Relaxed structures: YPd5Si

In YPd5Si, every Si atom was replaced by Ga, Ge or Sn. Each began in the structure of YPd5Si, and the atoms and the lattice relaxed within its symmetry.

YPd5Si (P4/mmm), relaxed in OFR2 (VASP):
{"group": "P4/mmm", "cell": {"a": 3.992, "c": 7.052}, "sites": [["Pd", "1c", 0.5, 0.5, 0], ["Pd", "4i", 0, 0.5, 0.3005], ["Si", "1d", 0.5, 0.5, 0.5], ["Y", "1a", 0, 0, 0]]}

YPd5Si (P4/mmm), relaxed in WC (SIESTA):
{"group": "P4/mmm", "cell": {"a": 3.995, "c": 7.041}, "sites": [["Pd", "1c", 0.5, 0.5, 0], ["Pd", "4i", 0, 0.5, 0.2996], ["Si", "1d", 0.5, 0.5, 0.5], ["Y", "1a", 0, 0, 0]]}

YPd5Ga (P4/mmm), relaxed in r2SCAN+rVV10 (our DFT code):
{"group": "P4/mmm", "cell": {"a": 4.057, "c": 7.065}, "sites": [["Ga", "1d", 0.5, 0.5, 0.5], ["Pd", "1c", 0.5, 0.5, 0], ["Pd", "4i", 0, 0.5, 0.2919], ["Y", "1a", 0, 0, 0]]}

YPd5Ga (P4/mmm), relaxed in HSE06 (our DFT code):
{"group": "P4/mmm", "cell": {"a": 4.116, "c": 6.979}, "sites": [["Ga", "1d", 0.5, 0.5, 0.5], ["Pd", "1c", 0.5, 0.5, 0], ["Pd", "4i", 0, 0.5, 0.2913], ["Y", "1a", 0, 0, 0]]}

YPd5Ge (P4/mmm), relaxed in PBEsol (our DFT code):
{"group": "P4/mmm", "cell": {"a": 4.022, "c": 7.09}, "sites": [["Ge", "1d", 0.5, 0.5, 0.5], ["Pd", "1c", 0.5, 0.5, 0], ["Pd", "4i", 0, 0.5, 0.2936], ["Y", "1a", 0, 0, 0]]}

YPd5Ge (P4/mmm), relaxed in r2SCAN+rVV10 (our DFT code):
{"group": "P4/mmm", "cell": {"a": 4.034, "c": 7.123}, "sites": [["Ge", "1d", 0.5, 0.5, 0.5], ["Pd", "1c", 0.5, 0.5, 0], ["Pd", "4i", 0, 0.5, 0.2943], ["Y", "1a", 0, 0, 0]]}

YPd5Ge (P4/mmm), relaxed in HSE06 (our DFT code):
{"group": "P4/mmm", "cell": {"a": 4.048, "c": 7.158}, "sites": [["Ge", "1d", 0.5, 0.5, 0.5], ["Pd", "1c", 0.5, 0.5, 0], ["Pd", "4i", 0, 0.5, 0.2952], ["Y", "1a", 0, 0, 0]]}

YPd5Sn (P4/mmm), relaxed in OFR2 (VASP):
{"group": "P4/mmm", "cell": {"a": 4.07, "c": 7.465}, "sites": [["Pd", "1c", 0.5, 0.5, 0], ["Pd", "4i", 0, 0.5, 0.2738], ["Sn", "1d", 0.5, 0.5, 0.5], ["Y", "1a", 0, 0, 0]]}

YPd5Sn (P4/mmm), relaxed in r2SCAN+rVV10 (our DFT code):
{"group": "P4/mmm", "cell": {"a": 4.078, "c": 7.463}, "sites": [["Pd", "1c", 0.5, 0.5, 0], ["Pd", "4i", 0, 0.5, 0.2749], ["Sn", "1d", 0.5, 0.5, 0.5], ["Y", "1a", 0, 0, 0]]}

YPd5Sn (P4/mmm), relaxed in HISS (our DFT code):
{"group": "P4/mmm", "cell": {"a": 4.124, "c": 7.371}, "sites": [["Pd", "1c", 0.5, 0.5, 0], ["Pd", "4i", 0, 0.5, 0.2771], ["Sn", "1d", 0.5, 0.5, 0.5], ["Y", "1a", 0, 0, 0]]}

YPd5Sn (P4/mmm), relaxed in WC (SIESTA):
{"group": "P4/mmm", "cell": {"a": 4.065, "c": 7.519}, "sites": [["Pd", "1c", 0.5, 0.5, 0], ["Pd", "4i", 0, 0.5, 0.2701], ["Sn", "1d", 0.5, 0.5, 0.5], ["Y", "1a", 0, 0, 0]]}

YPd5Ga (P4/mmm), held on the lattice of YPd5Si, relaxed in r2SCAN (our DFT code):
{"group": "P4/mmm", "cell": {"a": 4.011, "c": 7.097}, "sites": [["Ga", "1d", 0.5, 0.5, 0.5], ["Pd", "1c", 0.5, 0.5, 0], ["Pd", "4i", 0, 0.5, 0.2918], ["Y", "1a", 0, 0, 0]]}

YPd5Ga (P4/mmm), held on the lattice of YPd5Si, relaxed in PBEsol (our DFT code):
{"group": "P4/mmm", "cell": {"a": 3.985, "c": 7.03}, "sites": [["Ga", "1d", 0.5, 0.5, 0.5], ["Pd", "1c", 0.5, 0.5, 0], ["Pd", "4i", 0, 0.5, 0.291], ["Y", "1a", 0, 0, 0]]}

YPd5Ga (P4/mmm), held on the lattice of YPd5Si, relaxed in r2SCAN+rVV10 (our DFT code):
{"group": "P4/mmm", "cell": {"a": 3.995, "c": 7.066}, "sites": [["Ga", "1d", 0.5, 0.5, 0.5], ["Pd", "1c", 0.5, 0.5, 0], ["Pd", "4i", 0, 0.5, 0.2918], ["Y", "1a", 0, 0, 0]]}

YPd5Ga (P4/mmm), held on the lattice of YPd5Si, relaxed in HSE06 (our DFT code):
{"group": "P4/mmm", "cell": {"a": 4.005, "c": 7.1}, "sites": [["Ga", "1d", 0.5, 0.5, 0.5], ["Pd", "1c", 0.5, 0.5, 0], ["Pd", "4i", 0, 0.5, 0.2915], ["Y", "1a", 0, 0, 0]]}
